Magnetic moments of Rb2VW3O12 (Cm)

The starting structure is that of Cs2TiW3O12 (R-3m), with Ti replaced by V, and Cs replaced by Rb.

VASP relaxed the atoms and the lattice in PBE+U, with PBE PAW potentials (O, V_pv, Rb_sv, W_sv), a 520 eV cutoff, Gaussian smearing of 0.05 eV, U = 3.25 eV on V d, U = 6.2 eV on W d and 4×4×4 k-points along the computed cell's own vectors. r2SCAN was run once at that geometry, with no U, from the same starting spins. The spins are collinear and spin–orbit coupling is left out, so no moment has an orbital part. An atom's moment is the part within a sphere round it, so the atoms' moments needn't add up to the cell's. In a test, such moments on V to Ni lay typically 0.2 to 0.4 μB from measured ordered moments.

Computing times, on virtual CPUs of a shared Intel Xeon server
Method | k-points | Work | Runs | Total CPU time
PBE+U (VASP) | 4×4×4 | 1 cell of 18 atoms, relaxed | 15 | 9.1 h
r2SCAN (VASP) | 4×4×4 | 1 cell of 18 atoms, fixed geometry | 1 | 2 h
A total includes any relaxation, mostly from another method's geometry, and further runs for band edges, spin states, other properties or references, whose cells and meshes can differ.

The relaxed crystal lies within 0.1 Å of the higher symmetry C2/m. In a test of crystals so near a higher symmetry, about one in twenty had stopped over 1 meV per atom short of its minimum. The PBE+U formation energy is against the pure elements, each relaxed by the same method but with no U on V or W. It includes the fitted corrections of Wang et al. (2021) that the Materials Project uses: −0.687 eV for each O, −1.700 eV for each V and −4.438 eV for each W. In a test on known compounds, such values lay typically 0.05 eV per atom from measured enthalpies, and over 0.18 in one case of ten. It doesn't show whether the crystal is stable against other compounds.

The crystal is monoclinic, Cm (No. 8), with a = 12.610 Å, b = 7.384 Å, c = 7.249 Å, β = 124.4°. These and the sites are of the conventional cell, and the computed one has 18 atoms.

Element | Site | Position | Spin moment in PBE+U (μB) | Spin moment in r2SCAN (μB)
O | 4b | 0.3746, 0.3142, 0.3138 | 0.00 | 0.00
O | 4b | 0.3745, 0.3122, 0.9374 | 0.00 | 0.00
O | 2a | 0.0588, 0, 0.3041 | −0.03 | −0.04
O | 2a | 0.6870, 0, 0.9381 | 0.01 | 0.01
O | 4b | 0.1274, 0.1859, 0.6815 | 0.00 | 0.00
O | 4b | 0.1280, 0.1880, 0.0585 | 0.00 | 0.00
O | 2a | 0.9437, 0, 0.6930 | −0.02 | −0.03
O | 2a | 0.3151, 0, 0.0568 | 0.01 | 0.01
V | 2a | 0.0023, 0, 0.0026 | 0.98 | 0.93
Rb | 2a | 0.3749, 0, 0.6445 | 0.00 | 0.00
Rb | 2a | 0.6293, 0, 0.3577 | 0.00 | 0.00
W | 4b | 0.2511, 1/4, 0.9976 | 0.02 | 0.03
W | 2a | 0.0004, 0, 0.4996 | 0.00 | 0.01

Net spin moment of the 18-atom cell: PBE+U gives 1.00 μB, r2SCAN gives 1.00 μB
Formation energy: PBE+U gives −2.339 eV/atom
Volume: PBE+U gives 15.47 Å³ per atom

In PBE+U the state given has parallel spins, and a gap at the computed k-points. Its spins started with sizes of 3 μB on V and 0.6 μB on W. The crystal was relaxed from a start with parallel spins. No other order was tried, so the true one is left open. While the symmetry was kept, the lowest of these states had partly filled d levels and no gap. So it was relaxed again with no symmetry, which lets the d orbitals fill otherwise. That lowered it by 24 meV per atom, and gave the structure and values here. The orders weren't compared again. Any distortions of under 0.02 Å were then averaged out. The crystal started in the space group R-3m and ended in Cm. That change may belong to this one state at 0 K, and need not be seen in a sample.